Relaxed structures: Na2CdSnSe4

Films of Na2CdSnSe4 with (010) faces were cut to different thicknesses. Each has the bulk's composition, and bare surfaces. Indices refer to the conventional cell of the ordered crystal (C2/m). On the hexagonal axes of the simpler crystal in which Cd and Sn aren't told apart, (010) is of the type {11-20}. The in-plane lattice was held at the bulk's, and all atoms relaxed.

The (010) surface of Na2CdSnSe4 (C2/m), 4.0 Å film, relaxed in PBEsol (VASP):
16
Lattice="6.9234 -0.0007 0 -2.4256 13.8428 0 0 0 14.9893" pbc="T T F"
Se 5.157 1.483 6.215
Se -0.659 12.359 6.215
Se 3.789 5.379 6.26
Se 0.709 8.463 6.26
Na 1.316 3.526 6.711
Na 3.182 10.316 6.711
Sn 3.462 0 7.417
Cd 0 0 7.537
Cd -1.213 6.921 7.453
Sn 2.249 6.921 7.573
Na 4.395 3.395 8.279
Na 0.103 10.447 8.279
Se 1.922 1.542 8.729
Se 2.576 12.301 8.729
Se 0.554 5.438 8.774
Se 3.944 8.404 8.774

The (010) surface of Na2CdSnSe4 (C2/m), 6.0 Å film, relaxed in PBEsol (VASP):
24
Lattice="6.9234 -0.0007 0 -2.4256 13.8428 0 0 0 16.9787" pbc="T T F"
Se 5.479 1.268 6.259
Na 1.427 3.806 6.281
Na 3.071 10.036 6.281
Se -0.981 12.574 6.259
Se 3.569 5.588 6.506
Se 0.929 8.254 6.506
Sn 3.462 0 6.865
Cd -1.213 6.921 6.914
Cd 0 0 8.489
Se 2.186 1.746 8.489
Na 4.626 3.576 8.489
Se 0.213 5.06 8.489
Sn 2.249 6.921 8.489
Se 4.285 8.782 8.489
Na -0.128 10.266 8.489
Se 2.312 12.096 8.489
Sn 3.462 0 10.114
Cd -1.213 6.921 10.065
Se 3.569 5.588 10.472
Se 0.929 8.254 10.472
Se 5.479 1.268 10.72
Na 1.427 3.806 10.697
Na 3.071 10.036 10.697
Se -0.981 12.574 10.72

The (010) surface of Na2CdSnSe4 (C2/m), 8.0 Å film, relaxed in PBEsol (VASP):
32
Lattice="6.9234 -0.0007 0 -2.4256 13.8428 0 0 0 18.968" pbc="T T F"
Se 5.117 1.461 5.996
Se -0.619 12.381 5.996
Se 3.801 5.435 6.062
Se 0.697 8.407 6.062
Na 1.481 3.53 6.331
Na 3.016 10.312 6.331
Sn 3.462 0 7.241
Cd -1.213 6.921 7.242
Cd 0 0 7.299
Sn 2.249 6.921 7.422
Na 4.483 3.421 8.165
Na 0.015 10.421 8.165
Se 1.864 1.614 8.435
Se 2.634 12.228 8.435
Se 0.522 5.315 8.456
Se 3.976 8.527 8.456
Se 5.189 1.606 10.512
Se 3.847 5.307 10.533
Se 0.651 8.535 10.533
Se -0.691 12.236 10.512
Na 1.227 3.5 10.803
Na 3.27 10.342 10.803
Sn 3.462 0 11.546
Cd 0 0 11.726
Cd -1.213 6.921 11.669
Sn 2.249 6.921 11.727
Na 4.229 3.391 12.637
Na 0.269 10.452 12.637
Se 1.91 1.486 12.906
Se 2.588 12.356 12.906
Se 0.594 5.46 12.972
Se 3.904 8.382 12.972

The (010) surface of Na2CdSnSe4 (C2/m), 9.9 Å film, relaxed in PBEsol (VASP):
40
Lattice="6.9234 -0.0007 0 -2.4256 13.8428 0 0 0 20.9573" pbc="T T F"
Se 5.459 1.237 6.152
Se -0.962 12.605 6.152
Na 1.396 3.669 6.404
Na 3.101 10.173 6.404
Se 3.561 5.495 6.502
Se 0.937 8.347 6.502
Sn 3.462 0 6.939
Cd -1.213 6.921 6.929
Cd 0 0 8.29
Na 4.7 3.448 8.288
Sn 2.249 6.921 8.341
Na -0.202 10.394 8.288
Se 0.153 5.189 8.453
Se 4.345 8.653 8.453
Se 2.255 1.662 8.554
Se 2.242 12.18 8.554
Sn 3.462 0 10.479
Se 5.624 1.467 10.479
Na 1.225 3.597 10.479
Se 3.455 5.525 10.479
Cd -1.213 6.921 10.479
Se 1.043 8.317 10.479
Na 3.273 10.245 10.479
Se -1.126 12.375 10.479
Se 2.255 1.662 12.404
Se 2.242 12.18 12.404
Se 0.153 5.189 12.504
Se 4.345 8.653 12.504
Sn 2.249 6.921 12.616
Cd 0 0 12.667
Na 4.7 3.448 12.669
Na -0.202 10.394 12.669
Sn 3.462 0 14.018
Cd -1.213 6.921 14.028
Se 3.561 5.495 14.455
Se 0.937 8.347 14.455
Na 1.396 3.669 14.553
Na 3.101 10.173 14.553
Se 5.459 1.237 14.806
Se -0.962 12.605 14.806
